Relaxed structures: MgSiO3

A uniaxial stress strained MgSiO3 along [1-100]. Positive strain is tensile. The atoms and the rest of the lattice relaxed, so that the only stress is the imposed one.

MgSiO3 (R-3), -1.5% uniaxial strain along [1-100], relaxed in r2SCAN:
{"group": "P-1", "cell": {"a": 4.683, "b": 4.684, "c": 5.276, "alpha": 116.34, "beta": 90.51, "gamma": 119.0}, "sites": [["Mg", "2i", 0.1432, 0.2815, 0.4224], ["O", "2i", 0.0613, 0.7659, 0.2206], ["O", "2i", 0.2953, 0.8437, 0.78], ["O", "2i", 0.4545, 0.5167, 0.2213], ["Si", "2i", 0.3416, 0.6852, 0.0262]]}

MgSiO3 (R-3), -0.75% uniaxial strain along [1-100], relaxed in r2SCAN:
{"group": "P-1", "cell": {"a": 4.707, "b": 4.707, "c": 5.279, "alpha": 116.48, "beta": 90.26, "gamma": 119.5}, "sites": [["Mg", "2i", 0.1418, 0.2811, 0.4217], ["O", "2i", 0.0619, 0.7662, 0.2207], ["O", "2i", 0.2955, 0.8426, 0.7796], ["O", "2i", 0.4544, 0.5167, 0.221], ["Si", "2i", 0.3419, 0.6848, 0.0264]]}

MgSiO3 (R-3), -0.75% uniaxial strain along [1-100], relaxed in PBEsol:
{"group": "P-1", "cell": {"a": 4.722, "b": 4.723, "c": 5.292, "alpha": 116.5, "beta": 90.26, "gamma": 119.5}, "sites": [["Mg", "2i", 0.1413, 0.28, 0.42], ["O", "2i", 0.0616, 0.7657, 0.2213], ["O", "2i", 0.2959, 0.8419, 0.779], ["O", "2i", 0.4554, 0.5175, 0.2216], ["Si", "2i", 0.3417, 0.6845, 0.026]]}

MgSiO3 (R-3), +0.75% uniaxial strain along [1-100], relaxed in r2SCAN:
{"group": "P-1", "cell": {"a": 4.719, "b": 4.754, "c": 5.274, "alpha": 63.35, "beta": 63.56, "gamma": 60.25}, "sites": [["Mg", "2i", 0.1401, 0.1414, 0.5796], ["O", "2i", 0.0618, 0.4555, 0.7788], ["O", "2i", 0.2959, 0.9376, 0.2205], ["O", "2i", 0.4541, 0.7041, 0.7791], ["Si", "2i", 0.3428, 0.3415, 0.9732]]}

MgSiO3 (R-3), +0.75% uniaxial strain along [1-100], relaxed in PBEsol:
{"group": "P-1", "cell": {"a": 4.734, "b": 4.77, "c": 5.287, "alpha": 63.32, "beta": 63.54, "gamma": 60.25}, "sites": [["Mg", "2i", 0.1396, 0.1408, 0.5813], ["O", "2i", 0.0615, 0.4565, 0.7782], ["O", "2i", 0.2962, 0.9378, 0.2211], ["O", "2i", 0.455, 0.7038, 0.7785], ["Si", "2i", 0.3426, 0.3413, 0.9737]]}

MgSiO3 (R-3), +1.5% uniaxial strain along [1-100], relaxed in r2SCAN:
{"group": "P-1", "cell": {"a": 4.707, "b": 4.778, "c": 5.268, "alpha": 63.29, "beta": 63.74, "gamma": 60.49}, "sites": [["Mg", "2i", 0.14, 0.1423, 0.5803], ["O", "2i", 0.0613, 0.4566, 0.7784], ["O", "2i", 0.296, 0.9376, 0.2202], ["O", "2i", 0.4539, 0.704, 0.7791], ["Si", "2i", 0.3434, 0.3408, 0.973]]}

MgSiO3 (R-3), +1.5% uniaxial strain along [1-100], relaxed in PBEsol:
{"group": "P-1", "cell": {"a": 4.722, "b": 4.794, "c": 5.28, "alpha": 63.27, "beta": 63.71, "gamma": 60.5}, "sites": [["Mg", "2i", 0.1394, 0.1418, 0.582], ["O", "2i", 0.0609, 0.4577, 0.7778], ["O", "2i", 0.2963, 0.9378, 0.2208], ["O", "2i", 0.4548, 0.7038, 0.7784], ["Si", "2i", 0.3432, 0.3406, 0.9735]]}

MgSiO3 (R-3), +1.5% uniaxial strain along [1-100], other dimensions held, relaxed in r2SCAN:
{"group": "P-1", "cell": {"a": 4.731, "b": 4.784, "c": 5.287, "alpha": 63.31, "beta": 63.42, "gamma": 60.37}, "sites": [["Mg", "2i", 0.1377, 0.1413, 0.5809], ["O", "2i", 0.0623, 0.7035, 0.7795], ["O", "2i", 0.2969, 0.5441, 0.2211], ["O", "2i", 0.4542, 0.0621, 0.7797], ["Si", "2i", 0.3427, 0.3412, 0.9732]]}

MgSiO3 (R-3), +1.5% uniaxial strain along [1-100], other dimensions held, relaxed in PBEsol:
{"group": "P-1", "cell": {"a": 4.746, "b": 4.8, "c": 5.3, "alpha": 63.29, "beta": 63.4, "gamma": 60.37}, "sites": [["Mg", "2i", 0.137, 0.1407, 0.5826], ["O", "2i", 0.0622, 0.7032, 0.7789], ["O", "2i", 0.2971, 0.543, 0.2216], ["O", "2i", 0.4553, 0.0618, 0.7791], ["Si", "2i", 0.3425, 0.3411, 0.9737]]}
